CaCuB (P-6m2)

CaCuB was derived from CaIrB (P-6m2) by replacing Ir by Cu.

Method
We optimised the atoms and lattice with plane-wave r2SCAN in our DFT code, keeping the symmetry. For comparison we relaxed it with PBEsol (our DFT code).

Computing times, on virtual CPUs of a shared AMD EPYC server
Method | k-points | One run
r2SCAN (our DFT code) | 12×12×8 | 29 s on 1 CPU
r2SCAN (VASP) | 12×12×8 | not given
PBEsol (our DFT code) | 12×12×8 | 20 s on 1 CPU
r2SCAN+rVV10 (VASP) | 12×12×8 | not given
HSE06 (our DFT code) | 10×10×7 | 70 s on 2 CPUs
HISS (our DFT code) | 10×10×7 | 59 s on 2 CPUs
RPA@r2SCAN (VASP) | n/a | not given
One run is the wall time to compute the 3-atom cell from scratch, at fixed geometry with those k-points, plus any analysis of its bands, orbitals and charges, which differs between methods. The RPA's time for a cell covers about twenty starts of its program, on the primitive cell and several k-meshes, which count as one run.

The plasma energy is the unscreened one, from the bands' slopes on the Fermi surface, which was sampled on a fine grid of its own, and not on the k-mesh. It is not the plasmon's energy, which is shifted by transitions between bands. Among metals that have been measured, Drude fits to optical data mostly come within 10% of such values for simple and noble metals. They are up to about 40% lower for transition metals and their compounds, and lower still for strongly correlated ones. The mean over directions is a root mean square, and can be far from the value in any one direction: here the values in the basal plane and along c differ by a factor of up to 2.5. The product ρλ of resistivity and mean free path follows from the Fermi surface alone, which was sampled on a fine grid of its own, and not on the k-mesh. It assumes one mean free path λ for all electrons, and gives neither ρ nor λ by itself. The smaller it is, the less resistivity a thin film's or wire's surfaces add. As a guide to real films it is rough: among metals that have been measured, fits to resistivity against thickness match it for some, and are larger for most, at times tenfold. The mean over directions is a harmonic one, and can be far from the value in any one direction: here the values in the basal plane and along c differ by a factor of up to 3.1.

Properties
Method | Formation energy (eV/atom) | Volume per atom (Å³) | Drude plasma energy (mean over directions), in eV | Resistivity times mean free path, ρλ (mean over directions), in 10⁻¹⁶ Ω m²
r2SCAN | 0.122 | 16.03 | 6.42 | 8.19
PBEsol | 0.150 | 15.62 | 6.26 | 8.08

It has no band gap in r2SCAN. It has none in HSE06 or HISS either. N12 in the program VASP disagrees on the formation energy, giving 0.285 eV/atom.

Stability
At 0 K, N12 in the program VASP finds no imaginary vibration at the zone centre. In r2SCAN it is unstable against its elements. The RPA's numerical error is about 5 meV per atom in a crystal with a clear gap and 15 in one without, or at times three times that, so it doesn't resolve smaller differences. In RPA@r2SCAN (VASP), at the r2SCAN geometry, this crystal's formation energy from the elements is 0.187 eV/atom.

Structure
The crystal is hexagonal (P-6m2). Its primitive cell in POSCAR format:
CaCuB
1.0
3.6097 0 0
-1.8049 3.1261 0
0 0 4.2618
B Ca Cu
1 1 1
Direct
0.6667 0.3333 0.5
0 0 0
0.3333 0.6667 0.5